Relaxed structures: TiSnS3Se

In TiSnS3Se, one Ti atom in 6 (next to 3 S and 3 Se) was replaced by V, Zr or In. All runs used one cell of 36 atoms, in which the atoms and the lattice relaxed.

TiSnS3Se (P3m1), relaxed in r2SCAN+D3(BJ):
{"group": "P3m1", "cell": {"a": 3.582, "c": 23.827}, "sites": [["S", "1a", 0, 0, 0.129], ["S", "1b", "1/3", "2/3", 0.3692], ["S", "1b", "1/3", "2/3", 0.8829], ["S", "1c", "2/3", "1/3", 0.2408], ["S", "1c", "2/3", "1/3", 0.4942], ["S", "1c", "2/3", "1/3", 0.758], ["Se", "1a", 0, 0, 0.6262], ["Se", "1c", "2/3", "1/3", 0.0015], ["Sn", "1a", 0, 0, 0.4316], ["Sn", "1b", "1/3", "2/3", 0.6953], ["Ti", "1a", 0, 0, 0.9364], ["Ti", "1b", "1/3", "2/3", 0.1848]]}

TiSnS3Se (P3m1), relaxed in rVV10:
{"group": "P3m1", "cell": {"a": 3.641, "c": 23.751}, "sites": [["S", "1a", 0, 0, 0.1292], ["S", "1b", "1/3", "2/3", 0.3675], ["S", "1b", "1/3", "2/3", 0.8823], ["S", "1c", "2/3", "1/3", 0.2421], ["S", "1c", "2/3", "1/3", 0.4958], ["S", "1c", "2/3", "1/3", 0.7593], ["Se", "1a", 0, 0, 0.6236], ["Se", "1c", "2/3", "1/3", 0.0026], ["Sn", "1a", 0, 0, 0.4314], ["Sn", "1b", "1/3", "2/3", 0.6948], ["Ti", "1a", 0, 0, 0.9357], ["Ti", "1b", "1/3", "2/3", 0.1856]]}

Zr substituting for Ti (next to 3 S and 3 Se) in TiSnS3Se (P3m1), 1 in 6, relaxed in r2SCAN+D3(BJ):
{"group": "P31m", "cell": {"a": 6.239, "c": 23.864}, "sites": [["S", "1a", 0, 0, 0.8694], ["S", "2b", "1/3", "2/3", 0.8693], ["S", "3c", 0, 0.3331, 0.2437], ["S", "3c", 0, 0.3333, 0.7584], ["S", "3c", 0, 0.3333, 0.5062], ["S", "3c", 0, 0.6504, 0.1187], ["S", "3c", 0, 0.6667, 0.6304], ["Se", "1a", 0, 0, 0.3748], ["Se", "2b", "1/3", "2/3", 0.3747], ["Se", "3c", 0, 0.3441, 0.9968], ["Sn", "1a", 0, 0, 0.5684], ["Sn", "2b", "1/3", "2/3", 0.5684], ["Sn", "3c", 0, 0.6667, 0.3061], ["Ti", "2b", "1/3", "2/3", 0.0624], ["Ti", "3c", 0, 0.6668, 0.814], ["Zr", "1a", 0, 0, 0.0649]]}

Zr substituting for Ti (next to 3 S and 3 Se) in TiSnS3Se (P3m1), 1 in 6, relaxed in rVV10:
{"group": "P31m", "cell": {"a": 6.341, "c": 23.757}, "sites": [["S", "1a", 0, 0, 0.8694], ["S", "2b", "1/3", "2/3", 0.8692], ["S", "3c", 0, 0.3331, 0.2423], ["S", "3c", 0, 0.3333, 0.7572], ["S", "3c", 0, 0.3334, 0.5045], ["S", "3c", 0, 0.6513, 0.1192], ["S", "3c", 0, 0.6667, 0.6323], ["Se", "1a", 0, 0, 0.3775], ["Se", "2b", "1/3", "2/3", 0.3774], ["Se", "3c", 0, 0.3443, 0.9956], ["Sn", "1a", 0, 0, 0.5686], ["Sn", "2b", "1/3", "2/3", 0.5686], ["Sn", "3c", 0, 0.6667, 0.3065], ["Ti", "2b", "1/3", "2/3", 0.0632], ["Ti", "3c", 0, 0.6669, 0.8134], ["Zr", "1a", 0, 0, 0.0648]]}

In substituting for Ti (next to 3 S and 3 Se) in TiSnS3Se (P3m1), 1 in 6, relaxed in r2SCAN+D3(BJ):
{"group": "P31m", "cell": {"a": 6.232, "c": 23.977}, "sites": [["In", "1a", 0, 0, 0.0526], ["S", "1a", 0, 0, 0.8685], ["S", "2b", "1/3", "2/3", 0.8677], ["S", "3c", 0, 0.333, 0.7575], ["S", "3c", 0, 0.3333, 0.2448], ["S", "3c", 0, 0.3333, 0.5062], ["S", "3c", 0, 0.6559, 0.1201], ["S", "3c", 0, 0.6667, 0.63], ["Se", "1a", 0, 0, 0.3754], ["Se", "2b", "1/3", "2/3", 0.3753], ["Se", "3c", 0, 0.3749, 0.9961], ["Sn", "1a", 0, 0, 0.5682], ["Sn", "2b", "1/3", "2/3", 0.5682], ["Sn", "3c", 0, 0.6667, 0.3069], ["Ti", "2b", "1/3", "2/3", 0.0699], ["Ti", "3c", 0, 0.6669, 0.8128]]}

In substituting for Ti (next to 3 S and 3 Se) in TiSnS3Se (P3m1), 1 in 6, relaxed in rVV10:
{"group": "P31m", "cell": {"a": 6.343, "c": 23.862}, "sites": [["In", "1a", 0, 0, 0.0478], ["S", "1a", 0, 0, 0.8684], ["S", "2b", "1/3", "2/3", 0.8673], ["S", "3c", 0, 0.3327, 0.7562], ["S", "3c", 0, 0.3332, 0.2435], ["S", "3c", 0, 0.3333, 0.5046], ["S", "3c", 0, 0.6561, 0.1212], ["S", "3c", 0, 0.6666, 0.6318], ["Se", "1a", 0, 0, 0.3781], ["Se", "2b", "1/3", "2/3", 0.3781], ["Se", "3c", 0, 0.3822, 0.995], ["Sn", "1a", 0, 0, 0.5684], ["Sn", "2b", "1/3", "2/3", 0.5684], ["Sn", "3c", 0, 0.6667, 0.3073], ["Ti", "2b", "1/3", "2/3", 0.0724], ["Ti", "3c", 0, 0.667, 0.8121]]}
